TaWNi12Ga2 (I4/mmm)

This crystal was built from WNi6Ga (P4/mmm) by replacing 50% of the W by Ta in an ordered pattern.

How was it computed?
r2SCAN: meta-GGA DFT (VASP), gave the structure
PBEsol: plane-wave DFT (VASP), relaxed for itself
SevenNet-0: machine-learned potential, relaxed for itself

Computing times, on virtual CPUs of a shared AMD EPYC server
Method | k-points | One run
r2SCAN (VASP) | 6×6×6 | not given
r2SCAN (GPAW) | 6×6×6 | 37 min on 8 CPUs
PBEsol (VASP) | 6×6×6 | not given
OFR2 (VASP) | 6×6×6 | not given
SevenNet-0 | n/a | under 1 s on 1 CPU
One run is the wall time to compute the 16-atom cell from scratch, at fixed geometry with those k-points, plus any analysis of its bands, orbitals and charges, which differs between methods.

The properties listed below are for a state with no moment on Ni. The density of states is a broadened average over interpolated bands, and can be 20% or more from the value at the Fermi level itself.

Where are the atoms?
Tetragonal, I4/mmm (No. 139), with a = 5.070 Å, c = 14.235 Å
Ni 4c (0, 1/2, 0), 4d (0, 1/2, 1/4), 16m (0.253, 0.253, 0.1256)
Ga 4e (0, 0, 0.2483)
Ta 2a (0, 0, 0)
W 2b (0, 0, 1/2)

What is known of its stability?
At 0 K, SevenNet-0 finds no imaginary vibration in a supercell of 64 atoms. Its r2SCAN energy of mixing from WNi6Ga and TaNi6Ga in the P4/mmm structure is −3 meV/atom.

What does the calculation predict?
Method | Formation energy (eV/atom) | Volume per atom (Å³) | Bulk modulus (GPa) | Density of states within 0.4 eV of E_F (states/eV per atom)
r2SCAN | −0.260 | 11.44 | n/a | 0.53
PBEsol | −0.318 | 11.34 | n/a | 0.55
SevenNet-0 | −0.300 | 11.77 | 207 | n/a

It has no band gap in r2SCAN, and the states at the Fermi level are mainly Ni d.